Relaxed structures: Zn4SiGe3O12

Biaxial strain was applied to Zn4SiGe3O12 in the (010) plane. Positive strain is tensile. Indices refer to the conventional cell of the ordered crystal (Cm). The atoms and the rest of the lattice relaxed, so that the only stress is the imposed one.

Zn4SiGe3O12 (Cm), relaxed in HSE06 (VASP):
{"group": "Cm", "cell": {"a": 14.033, "b": 5.642, "c": 9.664, "beta": 133.46}, "sites": [["Ge", "2a", 0.0861, 0.5, 0.3713], ["Ge", "2a", 0.4141, 0.5, 0.1997], ["Ge", "2a", 0.4184, 0, 0.6332], ["O", "2a", 0.1143, 0.5, 0.2226], ["O", "2a", 0.1201, 0, 0.9984], ["O", "2a", 0.2164, 0, 0.8332], ["O", "2a", 0.2282, 0.5, 0.6121], ["O", "2a", 0.2699, 0.5, 0.1506], ["O", "2a", 0.2795, 0, 0.3895], ["O", "2a", 0.3817, 0, 0.7719], ["O", "2a", 0.3868, 0.5, 0.9953], ["O", "4b", 0.0048, 0.241, 0.6807], ["O", "4b", 0.5, 0.2499, 0.3378], ["Si", "2a", 0.0855, 0, 0.7996], ["Zn", "4b", 0.1976, 0.2479, 0.1935], ["Zn", "4b", 0.2972, 0.2483, 0.7993]]}

Zn4SiGe3O12 (Cm), relaxed in PBEsol (GPAW):
{"group": "Cm", "cell": {"a": 13.603, "b": 5.672, "c": 9.539, "beta": 134.39}, "sites": [["Ge", "2a", 0.2095, 0, 0.6261], ["Ge", "2a", 0.2904, 0, 0.2029], ["Ge", "2a", 0.2906, 0.5, 0.3778], ["O", "2a", 0.109, 0, 0.0134], ["O", "2a", 0.1096, 0.5, 0.2086], ["O", "2a", 0.1158, 0, 0.3733], ["O", "2a", 0.1221, 0.5, 0.8592], ["O", "2a", 0.3738, 0, 0.1214], ["O", "2a", 0.3761, 0.5, 0.9834], ["O", "2a", 0.3791, 0.5, 0.6282], ["O", "2a", 0.39, 0, 0.7871], ["O", "4b", 0.1582, 0.2594, 0.6636], ["O", "4b", 0.3568, 0.2503, 0.356], ["Si", "2a", 0.2084, 0.5, 0.7958], ["Zn", "4b", 0.0022, 0.2513, 0.8132], ["Zn", "4b", 0.4956, 0.2518, 0.1786]]}

Zn4SiGe3O12 (Cm), relaxed in r2SCAN (VASP):
{"group": "Cm", "cell": {"a": 13.547, "b": 5.657, "c": 9.48, "beta": 134.23}, "sites": [["Ge", "2a", 0.2081, 0, 0.6208], ["Ge", "2a", 0.2084, 0.5, 0.7957], ["Ge", "2a", 0.2918, 0.5, 0.3746], ["O", "2a", 0.1129, 0.5, 0.2155], ["O", "2a", 0.1202, 0, 0.3724], ["O", "2a", 0.126, 0.5, 0.8771], ["O", "2a", 0.126, 0, 0.0195], ["O", "2a", 0.3777, 0, 0.1417], ["O", "2a", 0.3848, 0.5, 0.6256], ["O", "2a", 0.3875, 0, 0.7885], ["O", "2a", 0.3882, 0.5, 0.9832], ["O", "4b", 0.1463, 0.2498, 0.6469], ["O", "4b", 0.34, 0.2403, 0.3349], ["Si", "2a", 0.2925, 0, 0.2056], ["Zn", "4b", 0.0043, 0.2481, 0.824], ["Zn", "4b", 0.4973, 0.2484, 0.1842]]}

Zn4SiGe3O12 (Cm), +1% biaxial strain in the (010) plane, relaxed in HSE06 (VASP):
{"group": "Cm", "cell": {"a": 14.177, "b": 5.632, "c": 9.76, "beta": 133.44}, "sites": [["Ge", "2a", 0.0868, 0.5, 0.3685], ["Ge", "2a", 0.4134, 0.5, 0.1953], ["Ge", "2a", 0.4177, 0, 0.6362], ["O", "2a", 0.12, 0.5, 0.2273], ["O", "2a", 0.1253, 0, 0.0044], ["O", "2a", 0.2125, 0, 0.8291], ["O", "2a", 0.2242, 0.5, 0.6087], ["O", "2a", 0.2738, 0.5, 0.1553], ["O", "2a", 0.2838, 0, 0.3932], ["O", "2a", 0.3757, 0, 0.7666], ["O", "2a", 0.381, 0.5, 0.9886], ["O", "4b", 0, 0.25, 0.3312], ["O", "4b", 0.0049, 0.2411, 0.6872], ["Si", "2a", 0.0861, 0, 0.8038], ["Zn", "4b", 0.2029, 0.2478, 0.1989], ["Zn", "4b", 0.292, 0.2483, 0.7942]]}

Zn4SiGe3O12 (Cm), +1% biaxial strain in the (010) plane, relaxed in PBEsol (GPAW):
{"group": "Cm", "cell": {"a": 13.74, "b": 5.657, "c": 9.635, "beta": 134.4}, "sites": [["Ge", "2a", 0.2117, 0, 0.6237], ["Ge", "2a", 0.2118, 0.5, 0.8], ["Ge", "2a", 0.2881, 0.5, 0.3724], ["O", "2a", 0.1097, 0.5, 0.2168], ["O", "2a", 0.1204, 0, 0.3741], ["O", "2a", 0.1236, 0, 0.0123], ["O", "2a", 0.1252, 0.5, 0.8747], ["O", "2a", 0.3784, 0, 0.1441], ["O", "2a", 0.3848, 0.5, 0.6244], ["O", "2a", 0.3909, 0, 0.7878], ["O", "2a", 0.3913, 0.5, 0.9915], ["O", "4b", 0.1472, 0.2498, 0.6478], ["O", "4b", 0.3379, 0.2409, 0.3324], ["Si", "2a", 0.2895, 0, 0.2015], ["Zn", "4b", 0.0044, 0.248, 0.8177], ["Zn", "4b", 0.4978, 0.2486, 0.1906]]}

Zn4SiGe3O12 (Cm), +1% biaxial strain in the (010) plane, relaxed in r2SCAN (VASP):
{"group": "Cm", "cell": {"a": 13.678, "b": 5.641, "c": 9.567, "beta": 134.21}, "sites": [["Ge", "2a", 0.2103, 0, 0.6267], ["Ge", "2a", 0.2897, 0, 0.2017], ["Ge", "2a", 0.2899, 0.5, 0.3778], ["O", "2a", 0.1117, 0, 0.0123], ["O", "2a", 0.1122, 0.5, 0.2151], ["O", "2a", 0.1147, 0, 0.3766], ["O", "2a", 0.1218, 0.5, 0.8553], ["O", "2a", 0.3741, 0.5, 0.9845], ["O", "2a", 0.3749, 0, 0.1264], ["O", "2a", 0.3801, 0.5, 0.6254], ["O", "2a", 0.3873, 0, 0.7808], ["O", "4b", 0.1637, 0.2595, 0.6688], ["O", "4b", 0.3502, 0.2502, 0.3497], ["Si", "2a", 0.2095, 0.5, 0.797], ["Zn", "4b", 0.0024, 0.2516, 0.8123], ["Zn", "4b", 0.4956, 0.252, 0.1796]]}

Zn4SiGe3O12 (Cm), +2% biaxial strain in the (010) plane, relaxed in HSE06 (VASP):
{"group": "Cm", "cell": {"a": 14.317, "b": 5.631, "c": 9.856, "beta": 133.44}, "sites": [["Ge", "2a", 0.0876, 0.5, 0.3645], ["Ge", "2a", 0.4125, 0.5, 0.1896], ["Ge", "2a", 0.4172, 0, 0.6404], ["O", "2a", 0.1273, 0.5, 0.2332], ["O", "2a", 0.1323, 0, 0.0127], ["O", "2a", 0.2072, 0, 0.8234], ["O", "2a", 0.2189, 0.5, 0.6042], ["O", "2a", 0.2791, 0.5, 0.1616], ["O", "2a", 0.2896, 0, 0.3983], ["O", "2a", 0.3686, 0, 0.7605], ["O", "2a", 0.3734, 0.5, 0.9796], ["O", "4b", 0.0001, 0.2499, 0.3221], ["O", "4b", 0.0048, 0.2412, 0.6963], ["Si", "2a", 0.0866, 0, 0.8091], ["Zn", "4b", 0.2097, 0.2476, 0.2057], ["Zn", "4b", 0.2853, 0.2481, 0.7874]]}

Zn4SiGe3O12 (Cm), +2% biaxial strain in the (010) plane, relaxed in PBEsol (GPAW):
{"group": "Cm", "cell": {"a": 13.876, "b": 5.645, "c": 9.73, "beta": 134.4}, "sites": [["Ge", "2a", 0.2143, 0, 0.6255], ["Ge", "2a", 0.2143, 0.5, 0.8033], ["Ge", "2a", 0.2855, 0.5, 0.3704], ["O", "2a", 0.1092, 0.5, 0.2212], ["O", "2a", 0.1198, 0, 0.3766], ["O", "2a", 0.1231, 0, 0.0073], ["O", "2a", 0.1243, 0.5, 0.8706], ["O", "2a", 0.3789, 0, 0.1478], ["O", "2a", 0.3855, 0.5, 0.6217], ["O", "2a", 0.3916, 0, 0.7837], ["O", "2a", 0.3919, 0.5, 0.9972], ["O", "4b", 0.1518, 0.2499, 0.6523], ["O", "4b", 0.3332, 0.2411, 0.3276], ["Si", "2a", 0.2869, 0, 0.1983], ["Zn", "4b", 0.0044, 0.2479, 0.8134], ["Zn", "4b", 0.4978, 0.2486, 0.1949]]}

Zn4SiGe3O12 (Cm), +2% biaxial strain in the (010) plane, relaxed in r2SCAN (VASP):
{"group": "Cm", "cell": {"a": 13.813, "b": 5.629, "c": 9.662, "beta": 134.21}, "sites": [["Ge", "2a", 0.2131, 0, 0.6244], ["Ge", "2a", 0.2133, 0.5, 0.8021], ["Ge", "2a", 0.2867, 0.5, 0.371], ["O", "2a", 0.112, 0.5, 0.2234], ["O", "2a", 0.1195, 0, 0.3775], ["O", "2a", 0.1243, 0.5, 0.8696], ["O", "2a", 0.1251, 0, 0.01], ["O", "2a", 0.3786, 0, 0.1483], ["O", "2a", 0.3856, 0.5, 0.6203], ["O", "2a", 0.3887, 0, 0.7809], ["O", "2a", 0.3892, 0.5, 0.9941], ["O", "4b", 0.1547, 0.2499, 0.6552], ["O", "4b", 0.3313, 0.2406, 0.3262], ["Si", "2a", 0.2877, 0, 0.1995], ["Zn", "4b", 0.0043, 0.2479, 0.8153], ["Zn", "4b", 0.4979, 0.2484, 0.1927]]}

Zn4SiGe3O12 (Cm), +3% biaxial strain in the (010) plane, relaxed in HSE06 (VASP):
{"group": "Cm", "cell": {"a": 14.457, "b": 5.627, "c": 9.953, "beta": 133.44}, "sites": [["Ge", "2a", 0.0884, 0.5, 0.3607], ["Ge", "2a", 0.4117, 0.5, 0.184], ["Ge", "2a", 0.4165, 0, 0.6444], ["O", "2a", 0.1348, 0.5, 0.2397], ["O", "2a", 0.1392, 0, 0.0205], ["O", "2a", 0.2017, 0, 0.8175], ["O", "2a", 0.2134, 0.5, 0.5997], ["O", "2a", 0.2845, 0.5, 0.1679], ["O", "2a", 0.2954, 0, 0.4036], ["O", "2a", 0.3614, 0, 0.754], ["O", "2a", 0.3659, 0.5, 0.971], ["O", "4b", 0, 0.2498, 0.3127], ["O", "4b", 0.0048, 0.2413, 0.7055], ["Si", "2a", 0.0872, 0, 0.8143], ["Zn", "4b", 0.2164, 0.2474, 0.2124], ["Zn", "4b", 0.2787, 0.2479, 0.7809]]}

Zn4SiGe3O12 (Cm), +3% biaxial strain in the (010) plane, relaxed in PBEsol (GPAW):
{"group": "Cm", "cell": {"a": 14.012, "b": 5.636, "c": 9.826, "beta": 134.4}, "sites": [["Ge", "2a", 0.2173, 0.5, 0.807], ["Ge", "2a", 0.2173, 0, 0.6277], ["Ge", "2a", 0.2825, 0.5, 0.3682], ["O", "2a", 0.1086, 0.5, 0.2262], ["O", "2a", 0.1193, 0, 0.3795], ["O", "2a", 0.1224, 0, 0.0015], ["O", "2a", 0.1234, 0.5, 0.8661], ["O", "2a", 0.3794, 0, 0.1519], ["O", "2a", 0.3862, 0.5, 0.6186], ["O", "2a", 0.3924, 0, 0.7791], ["O", "2a", 0.3926, 0.5, 0.0036], ["O", "4b", 0.1572, 0.25, 0.6575], ["O", "4b", 0.3277, 0.2413, 0.3221], ["Si", "2a", 0.284, 0, 0.1948], ["Zn", "4b", 0.0045, 0.2478, 0.8085], ["Zn", "4b", 0.4979, 0.2486, 0.1998]]}

Zn4SiGe3O12 (Cm), +3% biaxial strain in the (010) plane, relaxed in r2SCAN (VASP):
{"group": "Cm", "cell": {"a": 13.949, "b": 5.617, "c": 9.757, "beta": 134.21}, "sites": [["Ge", "2a", 0.2158, 0, 0.6258], ["Ge", "2a", 0.2158, 0.5, 0.8051], ["Ge", "2a", 0.284, 0.5, 0.3693], ["O", "2a", 0.1115, 0.5, 0.2281], ["O", "2a", 0.119, 0, 0.3797], ["O", "2a", 0.1232, 0.5, 0.8648], ["O", "2a", 0.1247, 0, 0.0053], ["O", "2a", 0.3788, 0, 0.1518], ["O", "2a", 0.3865, 0.5, 0.6178], ["O", "2a", 0.3895, 0, 0.7769], ["O", "2a", 0.3897, 0.5, 0.9996], ["O", "4b", 0.1599, 0.2502, 0.6596], ["O", "4b", 0.3264, 0.2411, 0.3211], ["Si", "2a", 0.2851, 0, 0.1965], ["Zn", "4b", 0.0045, 0.2478, 0.8121], ["Zn", "4b", 0.4975, 0.2484, 0.1968]]}

Zn4SiGe3O12 (Cm), +3% biaxial strain in the (010) plane, other dimensions held, relaxed in HSE06 (VASP):
{"group": "Cm", "cell": {"a": 14.457, "b": 5.642, "c": 9.953, "beta": 133.44}, "sites": [["Ge", "2a", 0.0834, 0.5, 0.3549], ["Ge", "2a", 0.0882, 0, 0.8165], ["Ge", "2a", 0.4117, 0, 0.6399], ["O", "2a", 0.1351, 0, 0.0302], ["O", "2a", 0.1394, 0.5, 0.2465], ["O", "2a", 0.2038, 0.5, 0.5959], ["O", "2a", 0.2146, 0, 0.8308], ["O", "2a", 0.2875, 0, 0.4008], ["O", "2a", 0.2991, 0.5, 0.1836], ["O", "2a", 0.36, 0.5, 0.9784], ["O", "2a", 0.3643, 0, 0.7597], ["O", "4b", 0.4953, 0.2588, 0.2933], ["O", "4b", 0.4999, 0.2502, 0.6887], ["Si", "2a", 0.413, 0.5, 0.1853], ["Zn", "4b", 0.222, 0.2521, 0.2199], ["Zn", "4b", 0.2828, 0.2526, 0.7868]]}

Zn4SiGe3O12 (Cm), +3% biaxial strain in the (010) plane, other dimensions held, relaxed in PBEsol (GPAW):
{"group": "Cm", "cell": {"a": 14.012, "b": 5.672, "c": 9.826, "beta": 134.4}, "sites": [["Ge", "2a", 0.218, 0, 0.6287], ["Ge", "2a", 0.2181, 0.5, 0.8075], ["Ge", "2a", 0.2818, 0.5, 0.3671], ["O", "2a", 0.1083, 0.5, 0.2278], ["O", "2a", 0.1182, 0, 0.3799], ["O", "2a", 0.1219, 0, 0.9993], ["O", "2a", 0.1226, 0.5, 0.8641], ["O", "2a", 0.3803, 0, 0.1542], ["O", "2a", 0.3873, 0.5, 0.6179], ["O", "2a", 0.3928, 0, 0.7777], ["O", "2a", 0.3931, 0.5, 0.0059], ["O", "4b", 0.1592, 0.25, 0.6596], ["O", "4b", 0.3256, 0.241, 0.3202], ["Si", "2a", 0.2832, 0, 0.1942], ["Zn", "4b", 0.0045, 0.2478, 0.807], ["Zn", "4b", 0.4979, 0.2485, 0.2011]]}

Zn4SiGe3O12 (Cm), +3% biaxial strain in the (010) plane, other dimensions held, relaxed in r2SCAN (VASP):
{"group": "Cm", "cell": {"a": 13.949, "b": 5.658, "c": 9.757, "beta": 134.21}, "sites": [["Ge", "2a", 0.2168, 0, 0.627], ["Ge", "2a", 0.217, 0.5, 0.8058], ["Ge", "2a", 0.2831, 0.5, 0.3683], ["O", "2a", 0.1111, 0.5, 0.2301], ["O", "2a", 0.1176, 0, 0.3802], ["O", "2a", 0.1227, 0.5, 0.8628], ["O", "2a", 0.124, 0, 0.0027], ["O", "2a", 0.3796, 0, 0.1545], ["O", "2a", 0.3877, 0.5, 0.6172], ["O", "2a", 0.3901, 0, 0.775], ["O", "2a", 0.3904, 0.5, 0.0021], ["O", "4b", 0.1623, 0.25, 0.6622], ["O", "4b", 0.3237, 0.2406, 0.3191], ["Si", "2a", 0.284, 0, 0.1959], ["Zn", "4b", 0.0047, 0.248, 0.81], ["Zn", "4b", 0.4973, 0.2482, 0.1979]]}
